Crystal record: Sn3Ti2Se7Te3 (P3m1)

Sn3Ti2Se7Te3 was modelled from Hf3Zr2Se7Te3 (P3m1; itself made from HfSe2 by substitution) by replacing Zr by Ti, then replacing Hf by Sn.

Method
VASP relaxed the cell in r2SCAN+rVV10, with PBE PAW potentials (Ti_sv, Se, Sn_d, Te), a 500 eV cutoff, Gaussian smearing of 0.1 eV. That geometry also served for the hybrid HSE06 (VASP) and vdW-DF2 (VASP). A copy was also relaxed with rev-vdW-DF2 (VASP).

Computing times, on virtual CPUs of a shared Intel Xeon server
Method | k-points | One run
r2SCAN+rVV10 (VASP) | 10×10×1 | 3.5 min on 16 CPUs
rev-vdW-DF2 (VASP) | 10×10×1 | 3.4 min on 12 CPUs
vdW-DF2 (VASP) | 10×10×1 | 6.8 min on 2 CPUs
rSCAN (VASP) | 10×10×1 | 51 min on 1 CPU
HSE06 (VASP) | 10×10×1 | 61 min on 16 CPUs
One run is the wall time to compute the 15-atom cell from scratch, at fixed geometry with those k-points, plus any analysis of its bands, orbitals and charges, which differs between methods. HSE06 (VASP) takes its exact exchange from every second k-point along each axis.

HSE06 tends to make a metal's bands too wide and its moments too large, so a GGA is often nearer to measurement. vdW-DF2 is the second nonlocal van der Waals functional, made for molecules. The density of states is a broadened average over interpolated bands, and can be 20% or more from the value at the Fermi level itself.

Structure
The crystal is trigonal (P3m1). Its primitive cell in extended XYZ format, in Å:
15
Lattice="3.8018 0 0 -1.9009 3.2924 0 0 0 31.8729" pbc="T T T"
Se 1.901 1.097 4.644
Se 1.901 1.097 11.405
Se 0 2.195 14.588
Se 1.901 1.097 23.94
Se 0 2.195 20.923
Se 1.901 1.097 29.784
Se 0 2.195 26.776
Ti 0 0 19.602
Ti 0 0 25.359
Te 0 2.195 1.395
Te 0 2.195 8.128
Te 1.901 1.097 17.83
Sn 0 0 31.368
Sn 0 0 6.241
Sn 0 0 13

Properties
Property | r2SCAN+rVV10 | HSE06 | rev-vdW-DF2 | vdW-DF2
Formation energy (eV/atom) | −0.632 | n/a | −0.524 | n/a
Volume per atom (Å³) | 26.60 | n/a | 26.05 | n/a
Density of states within 0.4 eV of E_F (states/eV per atom) | 0.32 | 0.21 | 0.46 | 0.42

It has no band gap in r2SCAN+rVV10, and the states at the Fermi level are mainly Ti d and Te p. It has none in HSE06 either.